Monoclinic Cu4GaFe3S8 from first principles

Cu4GaFe3S8 was built from CuGaS2 (I-42d) by replacing 75% of the Ga by Fe in an ordered pattern.

How was it computed?
Structure relaxed by r2SCAN in the program VASP. Relaxed separately: PBEsol (GPAW).

Computing times, on virtual CPUs of a shared AMD EPYC server
Method | k-points | One run
r2SCAN (VASP) | 6×6×5 | not given
PBEsol (GPAW) | 6×6×5 | 12 min on 8 CPUs
HSE06 (VASP) | 3×3×3 | not given
PBEsol+DMFT (w2dynamics) | 6×6×4 | not given
One run is the wall time to compute the 16-atom cell from scratch, at fixed geometry with those k-points, plus any analysis of its bands, orbitals and charges, which differs between methods. DMFT's k-points and times are for primitive cells, which can have fewer atoms, and one run covers its bands and all the iterations of its loop.

r2SCAN tends to overstate a metal's moments. The formation energy's elemental references include the S8 molecule. Bulk Cu4GaFe3S8 was computed with parallel spins. At its relaxed geometry under PBEsol, one antiparallel start ends about 275 meV per magnetic atom lower, so the moment, gap and stability given are not the ground state's. That test may not hold for r2SCAN, which finds much larger moments. A review of the runs doubts the volume per atom from PBEsol (GPAW), as the run may have ended in a false, metastable or unconverged electronic or spin state.

Where are the atoms?
The crystal is monoclinic (C2). Its primitive cell in fractional coordinates:
a, b, c = 6.455, 6.455, 7.465 Å; α, β, γ = 90.04°, 89.96°, 70.71°
S 0.3763 0.3756 0.2522
S 0.8766 0.8732 0.7488
S 0.8745 0.374 0.501
S 0.3741 0.8758 0.0006
S 0.8756 0.8763 0.2478
S 0.3732 0.3766 0.7512
S 0.874 0.3745 0.999
S 0.3758 0.8741 0.4994
Cu 0.5032 0.0032 0.25
Cu 0.9966 0.4966 0.75
Cu 0.9964 0.0035 0.9999
Cu 0.5035 0.4964 0.5001
Fe 0.9998 0.4998 0.25
Fe 0.5 0.4999 0.0032
Fe 0.9999 0 0.4968
Ga 0.5005 0.0005 0.75

What does the calculation predict?
Property | r2SCAN | PBEsol
Formation energy (eV/atom) | −0.530 | −0.368
Spin moment per atom (μB) | 0.82 | 0.65
Volume per atom (Å³) | 18.35 | 17.58

It has no band gap in r2SCAN, and the states at the Fermi level are mainly Fe d, Cu d and S p. Dynamical mean-field theory (PBEsol+DMFT in w2dynamics; U = 9.4 eV and J = 0.98 eV on Cu d; U = 6.6 eV and J = 0.82 eV on Fe d; a static U of 3 eV on S p) describes the paramagnet at 600 K. Such results depend on U and J, and some true Mott insulators stay metals. The paramagnet is a bad metal, in which d electrons of Fe scatter too strongly to form quasiparticles, so it has no mass enhancement. It has unscreened d moments of up to 3.2 μB.

What is known of its stability?
At 0 K, the machine-learned potential MACE-MPA-0 finds no imaginary vibration in a supercell of 64 atoms.